ZnCdHgO3 (C2/m)

ZnCdHgO3 was derived from Cd2HgO3 (R-3m) by replacing 50% of the Cd by Zn in an ordered pattern.

Structure relaxed by PBEsol in our DFT code. Relaxed separately: the hybrid HSE06 (our DFT code) and the machine-learned potential MACE-MPA-0.

Computing times, on virtual CPUs of a shared AMD EPYC server
Method | k-points | One run
PBEsol (our DFT code) | 10×6×10 | 2.6 min on 1 CPU
r2SCAN (our DFT code) | 10×6×10 | 65 s on 2 CPUs
HSE06 (our DFT code) | 10×6×10 | 67 s on 16 CPUs
MACE-MPA-0 | n/a | under 1 s on 1 CPU
One run is the wall time to compute the 12-atom cell from scratch, at fixed geometry with those k-points, plus any analysis of its bands, orbitals and charges, which differs between methods.

A machine-learned potential finds that this structure, once disturbed, distorts and gains at least 25 meV per atom. Spin-orbit coupling is left out of the properties listed below, though the crystal holds Hg.

The crystal is monoclinic (C2/m). Its primitive cell in fractional coordinates:
a, b, c = 3.227, 5.714, 8.742 Å; α, β, γ = 87.89°, 100.64°, 90°
O 0.25 0.75 0.5
O 0.75 0.25 0.5
O 0.1015 0.1187 0.2029
O 0.6197 0.5694 0.2394
O 0.8803 0.9306 0.7606
O 0.3985 0.3813 0.7971
Zn 0.3202 0.0749 0.6403
Zn 0.1798 0.4251 0.3597
Cd 0.8282 0.5728 0.6564
Cd 0.6718 0.9272 0.3436
Hg 0.9914 0.0155 0.9829
Hg 0.5086 0.4845 0.0171

Property | Method and value
Band gap (eV) | PBEsol gives 0.19, HSE06 gives 1.64
Formation energy (eV/atom) | PBEsol gives −0.900, HSE06 gives −0.868, MACE-MPA-0 gives −0.978
Volume per atom (Å³) | PBEsol gives 13.19, HSE06 gives 13.39, MACE-MPA-0 gives 14.23
Bulk modulus (GPa) | PBEsol gives 71, MACE-MPA-0 gives 104

The PBEsol gap is so narrow that the bands may be crossed or inverted. Local-orbital vdW-DF-cx in the program SIESTA has no result, as it relaxes the crystal to another structure.

At 0 K, PBEsol finds it unstable, with imaginary vibration at the zone centre (down to 187i cm⁻¹).